Relaxed structures from a DFT study of F on Se's site in GeSe2 (I-42d)

They can include metastable forms and reference structures, such as a clean host or a free molecule. Learned potentials proposed many of the starting structures, and made any amorphous part.

A periodic cell (FGe16Se31, charge +1), relaxed in r2SCAN+rVV10:
48
Lattice="-11.5864 0 0 0 -11.5864 0 -5.7932 -5.7932 9.6418" pbc="T T T"
Ge -5.726 -11.558 0
Ge -5.734 -5.803 0.023
Se -1.484 -7.301 1.108
F -11.103 -10.143 1.2
Se -4.273 -10.132 1.212
Se -7.166 -7.25 1.23
Se -10.169 -4.339 1.194
Se -4.289 -4.344 1.204
Se -7.157 -1.445 1.182
Se -1.495 -1.397 1.274
Ge -11.754 -8.695 2.43
Ge -5.729 -8.709 2.426
Ge -11.588 -2.887 2.415
Ge -5.729 -2.888 2.396
Se -9.971 -7.469 3.27
Se -10.14 -13.001 3.568
Se -4.317 -13.034 3.639
Se -7.13 -10.21 3.616
Se -4.299 -7.249 3.645
Se -13.023 -4.336 3.613
Se -7.209 -4.312 3.583
Se -13.038 -10.152 3.726
Ge -14.465 -14.48 4.832
Ge -8.641 -8.807 4.761
Ge -8.68 -2.873 4.752
Ge -14.507 -8.672 4.923
Se -7.273 -7.226 5.897
Se -10.134 -4.348 5.921
Se -13.022 -13.046 6.042
Se -7.254 -13.035 5.999
Se -10.126 -10.143 6.013
Se -4.326 -4.346 6.033
Se -4.326 -10.166 6.103
Se -13.052 -7.26 6.153
Ge -8.719 -5.809 7.126
Ge -8.683 -11.593 7.22
Ge -14.451 -11.616 7.285
Ge -14.429 -5.681 7.286
Se -7.251 -15.906 8.311
Se -10.115 -13.038 8.421
Se -7.24 -10.144 8.425
Se -10.095 -7.224 8.418
Se -12.937 -15.862 8.452
Se -15.922 -13.055 8.479
Se -13.003 -10.171 8.477
Se -15.762 -7.014 8.78
Ge -5.793 -11.585 9.619
Ge -5.969 -5.786 9.603

A periodic cell (FGe16Se31, charge -1), relaxed in r2SCAN+rVV10:
48
Lattice="-11.5864 0 0 0 -11.5864 0 -5.7932 -5.7932 9.6418" pbc="T T T"
Ge -5.802 -11.563 0.049
Ge -5.771 -5.734 0.023
Ge -0.065 -5.718 0.025
F -10.421 -11.128 0.959
Se -4.339 -10.124 1.228
Se -7.211 -7.201 1.197
Se -10.127 -4.272 1.161
Se -4.315 -4.336 1.272
Se -1.468 -1.548 1.271
Se -7.211 -1.432 1.289
Se -1.446 -6.988 1.377
Ge -11.3 -8.65 2.029
Ge -5.787 -8.662 2.413
Ge -11.565 -2.952 2.474
Ge -5.758 -2.885 2.466
Se -12.922 -10.02 3.398
Se -7.343 -10.013 3.57
Se -10.177 -13.048 3.694
Se -4.282 -13.048 3.668
Se -4.333 -7.276 3.661
Se -10.227 -7.08 3.688
Se -13.016 -4.366 3.705
Se -7.238 -4.301 3.665
Ge -14.348 -8.747 4.706
Ge -8.767 -8.514 4.768
Ge -14.43 -14.48 4.903
Ge -8.66 -14.424 4.888
Se -4.255 -10.161 5.94
Se -10.133 -10.089 5.946
Se -12.988 -7.224 5.96
Se -4.327 -4.352 6.05
Se -13.007 -13.046 6.141
Se -7.207 -12.987 6.074
Se -7.245 -7.225 6.077
Se -10.071 -4.24 6.185
Ge -8.669 -11.467 7.186
Ge -14.475 -5.869 7.188
Ge -14.485 -11.574 7.263
Ge -8.623 -5.747 7.296
Se -15.908 -7.464 8.217
Se -7.169 -10.047 8.336
Se -10.104 -12.909 8.412
Se -13.142 -15.997 8.507
Se -15.959 -12.98 8.489
Se -13.051 -10.112 8.475
Se -10.111 -7.176 8.479
Se -7.061 -16.023 8.558
Ge -5.774 -6.168 9.532

A periodic cell (FGe16Se31, atomic moments summing to 0.7 μB), relaxed in r2SCAN+rVV10:
48
Lattice="-11.5864 0 0 0 -11.5864 0 -5.7932 -5.7932 9.6418" pbc="T T T"
Ge -5.767 -11.561 0.028
F -10.675 -10.733 0.984
Se -4.317 -10.12 1.226
Se -7.189 -7.229 1.193
Se -10.138 -4.309 1.182
Se -4.324 -4.335 1.195
Se -1.483 -1.513 1.243
Se -7.186 -1.436 1.237
Se -1.424 -7.162 1.253
Ge -5.762 -8.669 2.418
Ge -11.429 -8.57 2.37
Ge -11.576 -2.921 2.44
Ge -5.753 -2.899 2.422
Se -4.295 -13.067 3.642
Se -10.145 -13.022 3.612
Se -12.917 -10.062 3.574
Se -7.3 -10.075 3.552
Se -4.317 -7.247 3.648
Se -7.224 -4.324 3.616
Se -10.076 -7.085 3.71
Se -12.996 -4.36 3.673
Ge -8.669 -14.45 4.805
Ge -14.405 -8.695 4.797
Ge -8.663 -8.61 4.823
Ge -14.453 -14.503 4.866
Se -7.233 -13.021 6.021
Se -4.281 -10.168 5.965
Se -10.1 -10.105 5.987
Se -13.007 -7.232 6.049
Se -4.325 -4.366 6.047
Se -10.089 -4.318 6.044
Se -13.02 -13.058 6.075
Se -7.204 -7.226 6.08
Ge -14.477 -11.601 7.244
Ge -8.666 -11.542 7.205
Ge -8.649 -5.761 7.245
Ge -14.46 -5.801 7.253
Se -10.106 -12.988 8.411
Se -13.031 -10.142 8.433
Se -7.215 -10.096 8.392
Se -15.839 -7.331 8.441
Se -10.106 -7.195 8.448
Se -7.151 -15.969 8.478
Se -13.079 -15.939 8.522
Se -15.949 -13.015 8.469
Ge -11.56 -11.567 9.629
Ge -5.813 -11.539 9.637
Ge -5.839 -6.019 9.554

A periodic cell (FGe16Se31, charge +1), relaxed in r2SCAN+rVV10:
48
Lattice="-11.5864 0 0 0 -11.5864 0 -5.7932 -5.7932 9.6418" pbc="T T T"
Ge -5.825 -11.476 0.044
Ge -5.788 -5.835 0.026
Se -1.591 -1.583 1.015
Se -1.346 -7.342 1.225
Se -10.128 -4.394 1.153
Se -4.345 -4.337 1.162
Se -7.211 -1.392 1.233
Se -4.343 -10.129 1.298
Se -7.22 -7.265 1.253
F -10.485 -9.717 1.654
Ge -11.639 -2.947 2.256
Ge -5.776 -2.9 2.378
Ge -5.765 -8.656 2.493
Ge -11.491 -8.598 2.583
Se -10.233 -12.988 3.391
Se -7.305 -4.29 3.548
Se -4.311 -13.064 3.595
Se -13.029 -4.363 3.557
Se -12.912 -10.115 3.696
Se -7.189 -10.119 3.718
Se -4.293 -7.236 3.68
Se -9.994 -7.195 3.761
Ge -8.773 -14.378 4.664
Ge -2.873 -2.929 4.781
Ge -14.422 -8.687 4.868
Ge -8.623 -8.736 4.957
Se -10.263 -4.194 5.886
Se -13.03 -13.052 5.975
Se -7.305 -13.053 5.953
Se -4.299 -10.135 6.037
Se -4.319 -4.369 6.003
Se -10.121 -10.114 6.135
Se -12.987 -7.216 6.057
Se -7.266 -7.067 6.237
Ge -8.715 -11.667 7.244
Ge -14.477 -11.643 7.217
Ge -14.418 -5.735 7.227
Ge -8.851 -5.5 7.2
Se -7.146 -15.96 8.426
Se -15.908 -13.119 8.41
Se -7.232 -10.272 8.435
Se -13.028 -10.222 8.432
Se -10.178 -7.052 8.387
Se -13.078 -15.831 8.495
Se -10.132 -13.092 8.482
Se -15.643 -7.161 8.737
Ge -6.279 -6.547 8.763
Ge -17.329 -11.675 9.617

A periodic cell (FGe16Se31, charge +1), relaxed in r2SCAN+rVV10:
48
Lattice="-11.5864 0 0 0 -11.5864 0 -5.7932 -5.7932 9.6418" pbc="T T T"
Ge -5.716 -5.764 0.012
Se -1.464 -7.243 1.135
Se -4.243 -10.096 1.199
Se -7.146 -7.221 1.211
Se -10.146 -4.323 1.165
Se -4.259 -4.318 1.198
Se -7.113 -1.402 1.191
Se -1.476 -1.407 1.244
F -10.9 -9.884 1.324
Ge -5.705 -8.669 2.41
Ge -11.66 -8.64 2.41
Ge -11.556 -2.9 2.408
Ge -5.69 -2.859 2.394
Se -10.021 -7.3 3.412
Se -10.129 -12.967 3.528
Se -4.265 -13.007 3.636
Se -7.143 -10.152 3.577
Se -4.272 -7.23 3.642
Se -12.99 -4.324 3.632
Se -7.196 -4.267 3.567
Se -12.988 -10.111 3.675
Ge -8.662 -14.405 4.737
Ge -8.639 -8.731 4.726
Ge -14.429 -14.457 4.842
Ge -14.444 -8.662 4.881
Se -7.25 -7.194 5.906
Se -10.119 -4.281 5.924
Se -7.216 -13.027 6.004
Se -10.092 -10.123 5.967
Se -4.295 -4.34 6.022
Se -12.998 -13.013 6.054
Se -4.293 -10.107 6.083
Se -12.972 -7.23 6.083
Ge -8.706 -5.755 7.094
Ge -8.658 -11.557 7.189
Ge -14.367 -5.689 7.224
Ge -14.441 -11.573 7.274
Se -7.119 -15.946 8.28
Se -10.091 -12.989 8.405
Se -7.198 -10.123 8.384
Se -10.062 -7.176 8.4
Se -12.956 -15.851 8.463
Se -15.89 -13.027 8.471
Se -12.981 -10.133 8.461
Se -15.637 -7.12 8.72
Ge -5.99 -6.083 9.34
Ge -11.489 -17.311 9.632
Ge -5.788 -11.578 9.607

A periodic cell (FGe16Se31, atomic moments summing to 0.7 μB), relaxed in r2SCAN+rVV10:
48
Lattice="-11.5864 0 0 0 -11.5864 0 -5.7932 -5.7932 9.6418" pbc="T T T"
Ge -5.801 -11.556 0.015
F -10.653 -10.714 0.902
Se -4.334 -10.131 1.206
Se -7.198 -7.231 1.169
Se -1.415 -7.171 1.214
Se -10.145 -4.308 1.161
Se -4.325 -4.334 1.183
Se -7.201 -1.452 1.224
Se -1.476 -1.495 1.224
Ge -11.431 -8.588 2.337
Ge -5.769 -8.667 2.397
Ge -11.58 -2.917 2.419
Ge -5.758 -2.903 2.411
Se -12.934 -10.065 3.541
Se -7.3 -10.071 3.539
Se -4.306 -13.06 3.627
Se -10.152 -13.014 3.588
Se -4.321 -7.25 3.626
Se -13.009 -4.359 3.639
Se -7.229 -4.327 3.61
Se -10.089 -7.102 3.682
Ge -8.684 -14.451 4.784
Ge -14.403 -8.692 4.774
Ge -8.677 -8.616 4.805
Ge -14.461 -2.918 4.843
Se -4.274 -10.173 5.941
Se -7.245 -13.027 6.001
Se -10.109 -10.111 5.975
Se -13.01 -7.227 6.028
Se -4.337 -4.368 6.021
Se -10.115 -4.313 6.019
Se -13.023 -13.07 6.056
Se -7.225 -7.226 6.057
Ge -14.463 -11.596 7.225
Ge -8.669 -11.543 7.191
Ge -14.475 -5.807 7.229
Ge -8.675 -5.759 7.216
Se -7.166 -15.971 8.438
Se -15.934 -13.017 8.445
Se -10.103 -12.989 8.402
Se -13.026 -10.138 8.426
Se -7.21 -10.094 8.366
Se -15.866 -7.347 8.388
Se -10.141 -7.18 8.422
Se -13.13 -15.939 8.527
Ge -5.844 -6.017 9.51
Ge -11.558 -11.567 9.618
Ge -5.806 -11.542 9.604

A periodic cell (FGe16Se31, charge -1), relaxed in r2SCAN+rVV10:
48
Lattice="-11.5864 0 0 0 -11.5864 0 -5.7932 -5.7932 9.6418" pbc="T T T"
Ge -5.846 -11.555 0.037
F -10.501 -11.155 1.018
Se -4.388 -10.105 1.202
Se -7.236 -7.199 1.18
Se -10.162 -4.337 1.178
Se -4.388 -4.329 1.228
Se -1.495 -1.608 1.22
Se -1.46 -7.066 1.287
Se -7.244 -1.427 1.278
Ge -11.241 -8.623 2.037
Ge -5.827 -8.656 2.414
Ge -11.589 -2.971 2.458
Ge -5.824 -2.909 2.46
Se -12.852 -9.977 3.444
Se -7.404 -10.021 3.539
Se -10.155 -13.056 3.613
Se -4.342 -13.07 3.645
Se -4.349 -7.266 3.625
Se -10.221 -7.043 3.729
Se -12.995 -4.384 3.741
Se -7.284 -4.351 3.651
Ge -14.365 -8.742 4.689
Ge -8.78 -8.503 4.777
Ge -14.466 -14.493 4.867
Ge -8.699 -14.453 4.855
Se -4.271 -10.164 5.91
Se -7.262 -13 6.032
Se -10.142 -10.075 5.973
Se -13.031 -7.241 5.996
Se -4.345 -4.374 6.025
Se -13.038 -13.049 6.076
Se -7.257 -7.195 6.071
Se -10.102 -4.241 6.188
Ge -14.498 -11.572 7.22
Ge -8.7 -11.494 7.189
Ge -14.511 -5.864 7.214
Ge -8.66 -5.748 7.298
Se -7.191 -10.063 8.3
Se -15.9 -7.469 8.272
Se -10.111 -12.957 8.424
Se -13.03 -10.108 8.395
Se -10.178 -7.179 8.448
Se -15.954 -12.982 8.453
Se -13.225 -15.976 8.561
Se -7.119 -16.028 8.591
Ge -5.801 -6.176 9.531
Ge -11.597 -11.548 9.614
Ge -5.884 -11.541 9.621

A periodic cell (FGe32Se63, charge +1), relaxed in r2SCAN+rVV10:
96
Lattice="0 -11.5864 -9.6418 -11.5864 0 -9.6418 11.5864 0 -9.6418" pbc="T T T"
Se -1.486 -10.183 -25.275
Ge 2.918 -8.793 -24.155
Se -4.333 -10.149 -22.889
Se 1.443 -10.148 -22.91
Se -1.446 -7.248 -22.91
Ge 2.87 -5.816 -21.725
Se -1.434 -10.147 -20.487
Se 4.338 -10.141 -20.507
Se 1.444 -7.255 -20.498
Se -4.316 -7.217 -20.486
Se -1.425 -4.354 -20.497
Se -7.201 -10.084 -20.44
Ge -5.769 -11.579 -19.27
Ge 5.779 -11.58 -19.293
Ge 11.415 -11.579 -19.292
Ge -5.76 -5.771 -19.284
Ge 0.007 -5.806 -19.292
Ge 5.78 -5.812 -19.289
F -11.064 -10.14 -18.078
Se -4.32 -10.135 -18.079
Se 1.45 -10.137 -18.079
Se 7.214 -10.134 -18.086
Se -7.196 -7.218 -18.081
Se -1.43 -7.236 -18.07
Se 4.342 -7.25 -18.071
Se -4.345 -4.307 -18.071
Se 1.437 -4.316 -18.116
Se -1.491 -1.393 -17.983
Ge -5.772 -8.695 -16.887
Ge 0.012 -8.689 -16.876
Ge 5.778 -8.697 -16.868
Ge 11.417 -8.701 -16.867
Ge 0.003 -2.913 -16.867
Se -10.021 -7.442 -15.974
Se -7.197 -10.192 -15.714
Se -1.435 -10.126 -15.668
Se 4.341 -10.135 -15.65
Se 7.252 -7.257 -15.686
Se -4.35 -7.25 -15.664
Se 1.449 -7.245 -15.664
Se -1.472 -4.329 -15.685
Se 4.347 -4.335 -15.679
Se 1.436 -1.457 -15.677
Se -7.244 -4.299 -15.634
Se -4.37 -1.441 -15.637
Ge -2.884 -8.68 -14.477
Ge 2.896 -8.682 -14.461
Ge -2.908 -2.887 -14.457
Ge 2.906 -2.895 -14.472
Ge 8.665 -8.679 -14.436
Se -7.3 -7.233 -13.368
Se -4.337 -10.118 -13.269
Se -1.455 -7.234 -13.259
Se -10.157 -4.339 -13.252
Se -4.339 -4.344 -13.258
Se 1.467 -4.343 -13.258
Se 7.262 -4.342 -13.256
Se -1.453 -1.451 -13.26
Se 4.335 -1.432 -13.279
Se 1.446 -10.124 -13.244
Se 4.339 -7.25 -13.246
Se -7.296 -1.45 -13.153
Ge -2.909 -5.8 -12.057
Ge 8.707 -5.783 -12.057
Ge 2.893 -0.007 -12.054
Ge 2.917 -11.486 -12.001
Ge 2.909 -5.792 -12.047
Ge -2.881 -0.004 -12.04
Se -1.489 -10.096 -10.881
Se -4.371 -7.245 -10.877
Se -7.251 -4.391 -10.88
Se -4.346 -1.435 -10.855
Se 1.449 -1.444 -10.85
Se 1.437 -7.23 -10.847
Se -1.475 -4.359 -10.827
Se 4.347 -4.351 -10.837
Se 7.25 -1.432 -10.838
Se -10.027 -1.254 -10.549
Ge 0.007 -5.776 -9.651
Ge 0.013 0.001 -9.638
Se -1.484 -7.297 -8.535
Se -4.351 -4.374 -8.451
Se 1.439 -4.37 -8.403
Se -7.194 -1.466 -8.435
Se -1.429 -1.449 -8.439
Se 4.345 -1.438 -8.442
Ge -5.763 -2.915 -7.231
Ge 0.009 -2.883 -7.222
Ge 5.784 -2.875 -7.224
Se -1.426 -4.336 -6.023
Se -4.317 -1.472 -6.031
Se 1.449 -1.437 -6.018
Ge -2.879 -2.907 -4.819
Ge 2.875 -2.874 -4.788
Se -1.447 -1.437 -3.616
Ge -2.924 -0.009 -2.444

A periodic cell (FGe32Se63, charge -1), relaxed in r2SCAN+rVV10:
96
Lattice="0 -11.5864 -9.6418 -11.5864 0 -9.6418 11.5864 0 -9.6418" pbc="T T T"
Se -1.401 -10.043 -25.517
Se 1.452 -10.115 -22.992
Se -1.44 -7.238 -22.999
Se -4.335 -10.098 -22.939
Ge 2.875 -11.524 -21.75
Ge -2.939 -11.564 -21.74
Se -4.347 -7.247 -20.566
Se -7.373 -10.193 -20.458
Se -1.487 -10.13 -20.528
Se 4.343 -10.124 -20.512
Se 1.473 -7.233 -20.531
Se -1.447 -4.38 -20.532
Ge 0.037 -0.378 -19.453
Ge -0.024 -11.554 -19.327
Ge 5.794 -11.556 -19.306
Ge 0.013 -5.81 -19.333
F -10.387 -11.156 -18.392
Se -4.331 -4.35 -18.154
Se -4.382 -10.131 -18.137
Se 1.424 -10.117 -18.116
Se 7.243 -10.129 -18.096
Se -7.23 -7.223 -18.116
Se -1.441 -7.237 -18.119
Se 4.357 -7.233 -18.111
Se 1.458 -4.386 -18.103
Se -1.445 -1.602 -18.114
Ge -5.827 -8.705 -16.91
Ge -0.013 -8.683 -16.9
Ge 5.804 -8.67 -16.898
Ge 0.012 -2.987 -16.861
Se -7.232 -4.346 -15.763
Se -7.341 -10.087 -15.748
Se -1.477 -10.115 -15.705
Se 4.329 -10.123 -15.733
Se -4.377 -7.261 -15.7
Se 1.433 -7.266 -15.668
Se 7.223 -7.262 -15.659
Se 4.341 -4.331 -15.671
Se -4.319 -1.469 -15.739
Se 1.415 -1.489 -15.678
Se -10.214 -7.16 -15.641
Se -1.451 -4.381 -15.626
Ge 8.764 -8.749 -14.587
Ge -2.902 -8.665 -14.485
Ge 2.895 -8.712 -14.485
Ge -8.748 -8.572 -14.549
Ge -2.905 -2.897 -14.48
Ge 2.89 -2.896 -14.461
Se -7.201 -1.442 -13.362
Se 1.459 -10.171 -13.293
Se -7.215 -7.287 -13.252
Se 4.306 -7.26 -13.259
Se -10.068 -4.383 -13.347
Se -4.364 -4.352 -13.312
Se 1.451 -4.345 -13.252
Se 7.272 -4.314 -13.259
Se -1.486 -1.429 -13.285
Se 4.317 -1.427 -13.274
Se -4.304 -10.096 -13.216
Se -1.475 -7.243 -13.249
Ge -8.644 -5.81 -12.099
Ge -2.914 -5.762 -12.069
Ge 8.715 -5.829 -12.127
Ge -2.84 -11.536 -12.035
Ge 2.856 -5.83 -12.041
Se -10.113 -1.683 -11.124
Se -1.444 -4.298 -10.956
Se -4.35 -7.199 -10.855
Se 4.338 -4.383 -10.886
Se -7.263 -4.342 -10.852
Se -4.39 -1.419 -10.889
Se 1.457 -1.386 -10.872
Se 7.281 -1.389 -10.857
Se -1.28 -10.233 -10.758
Se 1.379 -7.221 -10.819
Ge -5.795 -5.764 -9.651
Ge 5.811 -5.81 -9.696
Ge -5.838 -0.003 -9.663
Ge -0.09 -5.741 -9.633
Se 1.416 -4.247 -8.546
Se 4.368 -1.451 -8.488
Se -4.358 -4.32 -8.443
Se -7.261 -1.443 -8.43
Se -1.459 -1.39 -8.449
Se -1.455 -7.019 -8.283
Ge 0.253 -8.725 -7.626
Ge -0.01 -2.866 -7.279
Ge 5.817 -2.906 -7.299
Ge -5.808 -2.885 -7.243
Se -1.469 -4.295 -6.067
Se 1.453 -1.451 -6.055
Se -4.367 -1.435 -6.039
Ge 2.93 -2.904 -4.898
Ge -2.897 -2.86 -4.84
Se -1.455 -1.399 -3.651
Ge 2.899 -0.069 -2.484

A periodic cell (FGe32Se63, atomic moments summing to 0.6 μB), relaxed in r2SCAN+rVV10:
96
Lattice="0 -11.5864 -9.6418 -11.5864 0 -9.6418 11.5864 0 -9.6418" pbc="T T T"
Se -1.375 -10.064 -25.381
Ge -2.85 -8.704 -24.138
Se -4.317 -10.122 -22.916
Se 1.463 -10.108 -22.907
Se -1.445 -7.239 -22.909
Ge -2.907 -11.58 -21.696
Ge 2.894 -11.562 -21.705
Ge -2.891 -5.813 -21.699
Ge 2.922 -5.801 -21.672
Se -1.465 -10.143 -20.481
Se 4.344 -10.139 -20.481
Se -4.347 -7.245 -20.498
Se 1.453 -7.238 -20.486
Se -1.447 -4.371 -20.49
Se -7.324 -10.156 -20.418
Ge -0.056 -0.253 -19.412
Ge -5.809 -11.578 -19.27
Ge 0 -11.577 -19.289
Ge 5.796 -11.58 -19.284
Ge -0.004 -5.811 -19.282
Ge 5.799 -5.782 -19.26
F -10.68 -10.764 -18.358
Se -4.364 -10.128 -18.08
Se 1.441 -10.139 -18.073
Se 7.243 -10.148 -18.07
Se -7.23 -7.223 -18.089
Se -1.445 -7.246 -18.066
Se 4.367 -7.238 -18.057
Se 1.436 -4.374 -18.062
Se -4.344 -4.342 -18.094
Se -1.486 -1.533 -18.065
Ge -5.817 -8.692 -16.881
Ge -0.003 -8.697 -16.869
Ge 5.806 -8.695 -16.864
Ge -0.008 -2.945 -16.853
Ge 5.793 -2.893 -16.858
Se -7.352 -10.093 -15.741
Se -1.467 -10.128 -15.673
Se 4.343 -10.137 -15.676
Se -4.368 -7.26 -15.667
Se 1.444 -7.267 -15.653
Se 7.251 -7.26 -15.66
Se -7.241 -4.341 -15.692
Se 4.339 -4.33 -15.658
Se -4.334 -1.463 -15.682
Se 1.42 -1.466 -15.674
Se -10.11 -7.11 -15.563
Se -1.461 -4.365 -15.638
Ge -2.907 -8.685 -14.462
Ge 2.9 -8.705 -14.457
Ge -8.674 -2.902 -14.473
Ge -2.905 -2.902 -14.455
Ge 2.889 -2.889 -14.459
Ge 8.696 -2.905 -14.462
Ge -8.687 -8.624 -14.443
Se -10.096 -4.372 -13.269
Se -4.352 -4.348 -13.259
Se -7.237 -1.454 -13.266
Se -1.47 -1.443 -13.26
Se 4.329 -1.431 -13.27
Se -4.34 -10.124 -13.235
Se 1.459 -10.15 -13.248
Se -7.206 -7.252 -13.201
Se -1.472 -7.251 -13.239
Se 4.329 -7.262 -13.237
Se 1.459 -4.344 -13.243
Se 7.261 -4.344 -13.246
Ge -8.686 -0.019 -12.055
Ge -2.908 -5.784 -12.046
Ge 2.885 -5.813 -12.04
Se 4.338 -4.365 -10.855
Se -1.457 -4.323 -10.879
Se -10.079 -1.571 -10.912
Se 1.449 -1.421 -10.862
Se -1.387 -10.21 -10.839
Se -4.336 -7.221 -10.818
Se 1.41 -7.22 -10.818
Se -7.247 -4.347 -10.814
Se -4.365 -1.423 -10.845
Se 7.248 -1.431 -10.849
Ge 5.804 -5.791 -9.654
Ge -0.026 -5.743 -9.632
Se 1.447 -4.301 -8.461
Se -1.429 -7.167 -8.382
Se -4.351 -4.332 -8.419
Se 4.363 -1.45 -8.444
Se -7.233 -1.439 -8.408
Se -1.442 -1.426 -8.433
Ge 0.149 -8.596 -7.282
Ge 0.002 -2.878 -7.238
Ge 5.802 -2.902 -7.242
Se -1.431 -4.33 -6.028
Se -4.333 -1.46 -6.02
Se 1.446 -1.456 -6.008
Se -1.455 -1.438 -3.633
Ge -2.895 -0.002 -2.421

A periodic cell (FGe16Se31, charge -1), relaxed in r2SCAN+rVV10:
48
Lattice="-11.5864 0 0 0 -11.5864 0 -5.7932 -5.7932 9.6418" pbc="T T T"
Se -1.602 -7.187 1.111
Se -4.26 -10.132 1.188
Se -7.205 -7.237 1.182
Se -4.28 -4.336 1.164
Se -10.358 -4.236 1.205
Se -7.097 -1.421 1.223
F -10.876 -9.65 1.328
Se -1.445 -1.149 1.567
Ge -5.779 -8.73 2.356
Ge -11.761 -8.545 2.395
Ge -5.707 -2.91 2.41
Ge -11.783 -2.833 2.518
Se -7.344 -10.181 3.417
Se -10.165 -7.223 3.488
Se -7.255 -4.347 3.486
Se -10.129 -13.045 3.552
Se -13.085 -10.073 3.609
Se -4.419 -7.268 3.64
Se -4.376 -13.095 3.76
Se -13.021 -4.371 3.826
Ge -8.755 -8.746 4.662
Ge -8.671 -2.893 4.721
Ge -14.499 -8.629 4.873
Ge -14.533 -14.543 4.971
Se -7.352 -7.184 5.741
Se -10.186 -10.16 5.913
Se -10.141 -4.285 5.946
Se -7.255 -13.068 5.989
Se -13.077 -7.152 6.017
Se -13.113 -12.987 6.087
Se -4.365 -10.082 6.06
Se -4.39 -4.341 6.24
Ge -8.765 -11.644 7.132
Ge -8.711 -5.745 7.102
Ge -14.54 -11.532 7.298
Ge -14.492 -5.791 7.403
Se -7.353 -10.122 8.303
Se -10.116 -7.244 8.313
Se -7.048 -16.366 8.407
Se -12.889 -15.898 8.406
Se -10.242 -13.043 8.36
Se -16.011 -12.964 8.491
Se -13.083 -10.103 8.516
Ge -6.454 -7.184 8.85
Se -15.544 -7.13 8.949
Ge -11.573 -11.557 9.634
Ge -5.923 -11.502 9.607
Ge -11.476 -5.787 9.594

A periodic cell (FGe16Se31, charge +1), relaxed in HSE06:
48
Lattice="-11.5864 0 0 0 -11.5864 0 -5.7932 -5.7932 9.6418" pbc="T T T"
Ge -5.737 -5.797 0.018
Se -1.471 -7.302 1.116
F -11.124 -10.139 1.197
Se -4.295 -10.139 1.216
Se -7.148 -7.253 1.227
Se -4.306 -4.351 1.214
Se -10.188 -4.344 1.2
Se -7.142 -1.435 1.189
Se -1.48 -1.392 1.269
Ge -11.751 -8.699 2.434
Ge -5.734 -8.713 2.429
Ge -11.59 -2.885 2.413
Ge -5.736 -2.891 2.398
Se -9.978 -7.47 3.272
Se -10.131 -13.024 3.564
Se -4.317 -13.047 3.631
Se -7.134 -10.203 3.619
Se -4.3 -7.272 3.645
Se -13.022 -4.316 3.616
Se -7.217 -4.31 3.573
Se -13.029 -10.155 3.732
Ge -14.469 -14.477 4.833
Ge -8.641 -8.8 4.755
Ge -8.671 -2.875 4.755
Ge -14.495 -8.677 4.918
Se -7.283 -7.231 5.9
Se -10.12 -4.342 5.923
Se -7.264 -13.034 6.004
Se -10.113 -10.139 6.007
Se -4.31 -4.344 6.042
Se -13.042 -13.055 6.061
Se -4.313 -10.152 6.103
Se -13.069 -7.264 6.167
Ge -8.714 -5.802 7.122
Ge -8.688 -11.593 7.216
Ge -14.453 -11.607 7.285
Ge -14.43 -5.685 7.296
Se -7.245 -15.912 8.304
Se -12.938 -15.865 8.445
Se -10.117 -13.024 8.421
Se -7.232 -10.167 8.416
Se -10.096 -7.204 8.409
Se -15.917 -13.042 8.472
Se -13.002 -10.173 8.47
Se -15.766 -7.013 8.779
Ge -11.524 -17.348 9.632
Ge -5.791 -11.592 9.619
Ge -5.963 -5.782 9.601

A periodic cell (FGe16Se31, net moment 1 μB), relaxed in HSE06:
48
Lattice="-11.5864 0 0 0 -11.5864 0 -5.7932 -5.7932 9.6418" pbc="T T T"
Ge -5.777 -11.563 0.03
Ge -0.011 -5.753 0.001
F -10.686 -10.738 0.958
Se -4.339 -10.125 1.222
Se -7.183 -7.231 1.193
Se -1.413 -7.169 1.246
Se -10.143 -4.322 1.19
Se -4.338 -4.331 1.201
Se -1.457 -1.519 1.229
Se -7.186 -1.44 1.234
Ge -5.764 -8.669 2.414
Ge -11.442 -8.555 2.394
Ge -11.569 -2.921 2.434
Ge -5.755 -2.892 2.419
Se -4.297 -13.081 3.646
Se -10.144 -13.04 3.616
Se -7.294 -10.056 3.558
Se -12.921 -10.038 3.582
Se -4.317 -7.267 3.646
Se -7.222 -4.297 3.62
Se -10.078 -7.102 3.721
Se -12.995 -4.334 3.67
Ge -8.668 -14.448 4.812
Ge -14.417 -8.701 4.804
Ge -8.668 -8.62 4.83
Ge -14.457 -14.505 4.869
Se -7.244 -13.01 6.014
Se -4.271 -10.174 5.976
Se -10.09 -10.105 6.001
Se -13.025 -7.239 6.041
Se -4.318 -4.37 6.044
Se -13.032 -13.058 6.068
Se -7.228 -7.222 6.07
Se -10.077 -4.302 6.055
Ge -14.467 -11.6 7.241
Ge -8.661 -11.541 7.208
Ge -14.457 -5.804 7.24
Ge -8.653 -5.758 7.24
Se -10.099 -12.965 8.421
Se -13.022 -10.16 8.436
Se -7.205 -10.117 8.398
Se -15.841 -7.318 8.418
Se -10.114 -7.17 8.444
Se -13.086 -15.96 8.519
Se -7.147 -15.99 8.466
Se -15.933 -12.994 8.47
Ge -5.824 -6.017 9.547
Ge -11.558 -11.567 9.64
